Tetragonal CdBeHg2Te4 from first principles

CdBeHg2Te4 was modelled from CdHg3Te4 (I-42m; itself made from HgTe by substitution) by replacing 33.3% of the Hg by Be in an ordered pattern.

VASP relaxed the cell in r2SCAN, with PBE PAW potentials (Be, Cd, Te, Hg), a 450 eV cutoff, Gaussian smearing of 0.02 eV. A copy was also relaxed with the hybrid HSE06 (VASP) and PBEsol (VASP).

Computing times, on virtual CPUs of a shared Intel Xeon server
Method | k-points | One run
r2SCAN (VASP) | 5×5×5 | 4.8 min on 1 CPU
PBEsol (VASP) | 5×5×5 | 2.4 min on 1 CPU
r2SCAN+D4 (VASP) | 5×5×5 | 5.9 min on 2 CPUs
HSE06 (VASP) | 3×3×3 | 3.2 min on 16 CPUs
B3LYP (VASP) | 3×3×3 | 3.5 min on 16 CPUs
One run is the wall time to compute the 8-atom cell from scratch, at fixed geometry with those k-points, plus any analysis of its bands, orbitals and charges, which differs between methods. Semilocal runs correct the energies, forces and stresses of HSE06 (VASP) and B3LYP (VASP) for a coarse k-mesh, and a single run's time leaves them out.

Spin-orbit coupling is left out of the properties listed below, though the crystal holds Hg and Te. The HSE06 k-mesh is coarse, which can put its gap about 0.1 eV off.

Property | r2SCAN | HSE06 | PBEsol
Band gap (eV) | 0.73 | 1.14 | 0.38
Formation energy (eV/atom) | −0.335 | −0.387 | −0.236
Volume per atom (Å³) | 31.68 | 31.51 | 30.79
Bulk modulus (GPa) | 45 | n/a | 46
Harmonic-mean electron mass (m_e) | 0.066 | 0.082 | 0.039
Harmonic-mean hole mass (m_e) | 0.15 | 0.18 | 0.09

In r2SCAN the gap is direct; the valence edge is mainly Te p; the conduction edge is mainly Hg s and Te s. VdW-DF2 in the program VASP disagrees on the volume per atom, giving 35.59 Å³.

At 0 K, PBEsol finds no imaginary vibration at the zone centre. Its r2SCAN energy of mixing from CdHg3Te4 and CdBe3Te4 in the I-42m structure is +4 meV/atom.

The crystal is tetragonal (I-42m). Its primitive cell in fractional coordinates:
a, b, c = 7.72, 7.72, 7.72 Å; α, β, γ = 131.39°, 131.39°, 71.19°
Cd 0.5 0.5 0
Te 0.1113 0.6618 0
Te 0.6618 0.1113 0
Te 0.8887 0.8887 0.5506
Te 0.3382 0.3382 0.4494
Be 0 0 0
Hg 0.75 0.25 0.5
Hg 0.25 0.75 0.5

Be has 4 Te at 2.47 Å; Cd has 4 Te at 2.85 Å; Hg has 4 Te at 2.84 Å.